Relaxed structures: Au

Films of Au with (111) faces were cut to different thicknesses. Each has the bulk's composition, and bare surfaces. The in-plane lattice was held at the bulk's, and all atoms relaxed.

The (111) surface of Au (Fm-3m), 4.7 Å film, relaxed in PBEsol (VASP):
2
Lattice="2.8863 0 0 -1.4432 2.4996 0 0 0 15.3555" pbc="T T F"
Au 0 1.666 6.451
Au 1.443 0.833 8.904

The (111) surface of Au (Fm-3m), 9.4 Å film, relaxed in PBEsol (VASP):
4
Lattice="2.8863 0 0 -1.4432 2.4996 0 0 0 20.0665" pbc="T T F"
Au 0 1.666 6.507
Au 1.443 0.833 8.866
Au 0 0 11.201
Au 0 1.666 13.56

The (111) surface of Au (Fm-3m), 14.1 Å film, relaxed in PBEsol (VASP):
6
Lattice="2.8863 0 0 -1.4432 2.4996 0 0 0 24.7774" pbc="T T F"
Au 0 1.666 6.481
Au 1.443 0.833 8.857
Au 0 0 11.206
Au 0 1.666 13.571
Au 1.443 0.833 15.921
Au 0 0 18.296

The (111) surface of Au (Fm-3m), 18.8 Å film, relaxed in PBEsol (VASP):
8
Lattice="2.8863 0 0 -1.4432 2.4996 0 0 0 29.4884" pbc="T T F"
Au 0 1.666 6.47
Au 1.443 0.833 8.848
Au 0 0 11.197
Au 0 1.666 13.562
Au 1.443 0.833 15.926
Au 0 0 18.291
Au 0 1.666 20.64
Au 1.443 0.833 23.018
